Relaxed structures: SiO2

In SiO2, one Si atom in 9 was replaced by Ga or Sb. All runs used one cell of 27 atoms, in which the atoms and the lattice relaxed.

Ga substituting for Si in SiO2 (P3221), 1 in 9, spin-polarized, relaxed in PBE (VASP):
27
Lattice="-5.1235 -0.07 -5.5479 2.6117 4.4041 -5.5386 2.5232 -4.3907 -5.568" pbc="T T T"
Si 2.449 -0.042 -13.039
O 1.437 1.024 -12.336
O -1.789 -0.744 -11.629
Si -1.132 -2.11 -11.007
O -2.359 2.514 -10.406
O 0.298 -1.739 -10.308
O 0.179 1.761 -10.138
O -2.124 -2.743 -9.906
Si -1.207 2.066 -9.345
Si 1.349 -2.288 -9.186
O 0.836 -3.697 -8.551
O -1.656 0.703 -8.572
O 3.388 0.553 -8.392
O -0.977 3.254 -8.259
O -3.742 -0.947 -8.093
O 1.474 -1.205 -7.971
Si -2.643 0.046 -7.45
Si 2.396 -0.055 -7.272
O -3.411 1.248 -6.671
O 1.414 1.058 -6.599
O -1.735 -0.804 -6.394
O 0.815 3.62 -6.315
Si -1.291 -2.199 -5.675
Si 1.311 2.287 -5.528
O 0.137 -1.923 -4.988
O 0.262 1.876 -4.349
Ga 1.346 -2.321 -3.675

Sb substituting for Si in SiO2 (P3221), 1 in 9, spin-polarized, relaxed in PBE (VASP):
27
Lattice="-5.1954 -0.1624 -5.4788 2.6819 4.6547 -5.422 2.3883 -4.4727 -5.4149" pbc="T T T"
Si 2.578 0.027 -12.703
O -1.66 -1.112 -11.825
O 1.75 0.945 -11.65
Si -1.408 -2.349 -10.796
O -0.095 2.037 -10.166
O -2.783 -2.849 -10.068
O -2.672 2.561 -9.828
O -0.295 -1.848 -9.721
Si -1.25 2.358 -9.067
Si 1.061 -2.263 -8.924
O -3.456 -0.343 -8.604
O 3.065 0.668 -8.432
O 0.866 -3.717 -8.216
O -0.88 3.704 -8.227
O -1.331 1.106 -8.019
O 1.303 -1.149 -7.765
Si -2.438 0.089 -7.387
Si 2.395 -0.108 -7.154
O -1.749 -1.269 -6.801
O 1.156 3.452 -6.497
O -3.235 0.817 -6.173
O 1.663 0.91 -6.123
Si -1.419 -2.302 -5.581
Si 1.313 2.294 -5.35
O -0.283 -1.603 -4.643
O -0.076 2.132 -4.537
Sb 1.058 -2.095 -3.327
